Relaxed structures: ZnSnO3

Biaxial strain was applied to ZnSnO3 in the (001) plane. Positive strain is tensile. Indices refer to the conventional cell of the ordered crystal (P2/c). The atoms and the rest of the lattice relaxed, so that the only stress is the imposed one.

ZnSnO3 (P2/c), -1% biaxial strain in the (001) plane, relaxed in PBE:
{"group": "P2/c", "cell": {"a": 7.893, "b": 5.245, "c": 5.581, "beta": 90.42}, "sites": [["O", "2e", 0, 0.0497, 0.25], ["O", "2f", 0.5, 0.4623, 0.75], ["O", "4g", 0.137, 0.3873, 0.6055], ["O", "4g", 0.338, 0.0863, 0.0951], ["Sn", "4g", 0.1326, 0.2485, 0.9616], ["Zn", "4g", 0.4171, 0.2553, 0.4728]]}

ZnSnO3 (P2/c), -2% biaxial strain in the (001) plane, relaxed in PBE:
{"group": "P2/c", "cell": {"a": 7.814, "b": 5.192, "c": 5.616, "beta": 90.17}, "sites": [["O", "2e", 0, 0.0512, 0.25], ["O", "2f", 0.5, 0.4599, 0.75], ["O", "4g", 0.1378, 0.3868, 0.8963], ["O", "4g", 0.338, 0.0857, 0.4025], ["Sn", "4g", 0.1337, 0.2475, 0.542], ["Zn", "4g", 0.4159, 0.2564, 0.0283]]}

ZnSnO3 (P2/c), -3% biaxial strain in the (001) plane, relaxed in PBE:
{"group": "P2/c", "cell": {"a": 7.734, "b": 5.139, "c": 5.645, "beta": 90.74}, "sites": [["O", "2e", 0, 0.0527, 0.25], ["O", "2f", 0.5, 0.456, 0.75], ["O", "4g", 0.1386, 0.3863, 0.8983], ["O", "4g", 0.3379, 0.0854, 0.3979], ["Sn", "4g", 0.1353, 0.2463, 0.5457], ["Zn", "4g", 0.4145, 0.2574, 0.03]]}

ZnSnO3 (P2/c), -3% biaxial strain in the (001) plane, other dimensions held, relaxed in PBE:
{"group": "P2/c", "cell": {"a": 7.734, "b": 5.139, "c": 5.536, "beta": 91.0}, "sites": [["O", "2e", 0, 0.0526, 0.25], ["O", "2f", 0.5, 0.4507, 0.75], ["O", "4g", 0.1386, 0.3844, 0.6039], ["O", "4g", 0.3389, 0.0858, 0.1166], ["Sn", "4g", 0.1361, 0.2468, 0.96], ["Zn", "4g", 0.413, 0.2553, 0.4672]]}
